Relaxed structures: Al2TaNbO8

A uniaxial stress strained Al2TaNbO8 along [010]. Positive strain is tensile. Indices refer to the conventional cell of the ordered crystal (Cm). The atoms and the rest of the lattice relaxed, so that the only stress is the imposed one.

Al2TaNbO8 (Cm), relaxed in PBEsol (Quantum ESPRESSO):
{"group": "Cm", "cell": {"a": 12.16, "b": 3.777, "c": 6.464, "beta": 107.75}, "sites": [["Al", "2a", 0.2015, 0, 0.8203], ["Al", "2a", 0.2987, 0.5, 0.1772], ["Nb", "2a", 0.3947, 0.5, 0.7662], ["O", "2a", 0.0573, 0, 0.8657], ["O", "2a", 0.1409, 0, 0.5256], ["O", "2a", 0.1419, 0.5, 0.2023], ["O", "2a", 0.2372, 0.5, 0.8581], ["O", "2a", 0.2626, 0, 0.1431], ["O", "2a", 0.3581, 0, 0.7973], ["O", "2a", 0.3592, 0.5, 0.4756], ["O", "2a", 0.4425, 0.5, 0.1368], ["Ta", "2a", 0.1054, 0, 0.2318]]}

Al2TaNbO8 (Cm), -1.5% uniaxial strain along [010], relaxed in PBEsol (Quantum ESPRESSO):
{"group": "Cm", "cell": {"a": 12.236, "b": 3.721, "c": 6.484, "beta": 107.95}, "sites": [["Al", "2a", 0.2002, 0, 0.8201], ["Al", "2a", 0.3, 0.5, 0.1774], ["Nb", "2a", 0.3954, 0.5, 0.7654], ["O", "2a", 0.057, 0, 0.8659], ["O", "2a", 0.1397, 0, 0.5256], ["O", "2a", 0.1433, 0.5, 0.2021], ["O", "2a", 0.2371, 0.5, 0.8577], ["O", "2a", 0.2627, 0, 0.1436], ["O", "2a", 0.3567, 0, 0.7974], ["O", "2a", 0.3604, 0.5, 0.4756], ["O", "2a", 0.4428, 0.5, 0.1366], ["Ta", "2a", 0.1047, 0, 0.2326]]}

Al2TaNbO8 (Cm), -3% uniaxial strain along [010], relaxed in PBEsol (Quantum ESPRESSO):
{"group": "Cm", "cell": {"a": 12.318, "b": 3.664, "c": 6.504, "beta": 108.14}, "sites": [["Al", "2a", 0.1987, 0, 0.8197], ["Al", "2a", 0.3014, 0.5, 0.1777], ["Nb", "2a", 0.3961, 0.5, 0.7648], ["O", "2a", 0.0568, 0, 0.8666], ["O", "2a", 0.1382, 0, 0.5254], ["O", "2a", 0.145, 0.5, 0.2024], ["O", "2a", 0.237, 0.5, 0.8573], ["O", "2a", 0.2628, 0, 0.1442], ["O", "2a", 0.3551, 0, 0.7971], ["O", "2a", 0.3619, 0.5, 0.4757], ["O", "2a", 0.443, 0.5, 0.136], ["Ta", "2a", 0.1039, 0, 0.2331]]}

Al2TaNbO8 (Cm), -4.5% uniaxial strain along [010], relaxed in PBEsol (Quantum ESPRESSO):
{"group": "Cm", "cell": {"a": 12.408, "b": 3.607, "c": 6.525, "beta": 108.35}, "sites": [["Al", "2a", 0.1972, 0, 0.8193], ["Al", "2a", 0.3028, 0.5, 0.178], ["Nb", "2a", 0.3969, 0.5, 0.764], ["O", "2a", 0.0567, 0, 0.8673], ["O", "2a", 0.1365, 0, 0.5253], ["O", "2a", 0.1468, 0.5, 0.2031], ["O", "2a", 0.2369, 0.5, 0.8569], ["O", "2a", 0.2629, 0, 0.1447], ["O", "2a", 0.3535, 0, 0.7963], ["O", "2a", 0.3637, 0.5, 0.4758], ["O", "2a", 0.4432, 0.5, 0.1353], ["Ta", "2a", 0.1031, 0, 0.2339]]}

Al2TaNbO8 (Cm), -4.5% uniaxial strain along [010], other dimensions held, relaxed in PBEsol (Quantum ESPRESSO):
{"group": "Cm", "cell": {"a": 12.161, "b": 3.607, "c": 6.464, "beta": 107.75}, "sites": [["Al", "2a", 0.1985, 0, 0.82], ["Al", "2a", 0.3015, 0.5, 0.1776], ["Nb", "2a", 0.3968, 0.5, 0.763], ["O", "2a", 0.0579, 0, 0.8693], ["O", "2a", 0.136, 0, 0.5272], ["O", "2a", 0.1459, 0.5, 0.2026], ["O", "2a", 0.2359, 0.5, 0.8558], ["O", "2a", 0.264, 0, 0.1457], ["O", "2a", 0.3544, 0, 0.7968], ["O", "2a", 0.3639, 0.5, 0.4739], ["O", "2a", 0.4419, 0.5, 0.133], ["Ta", "2a", 0.1033, 0, 0.235]]}
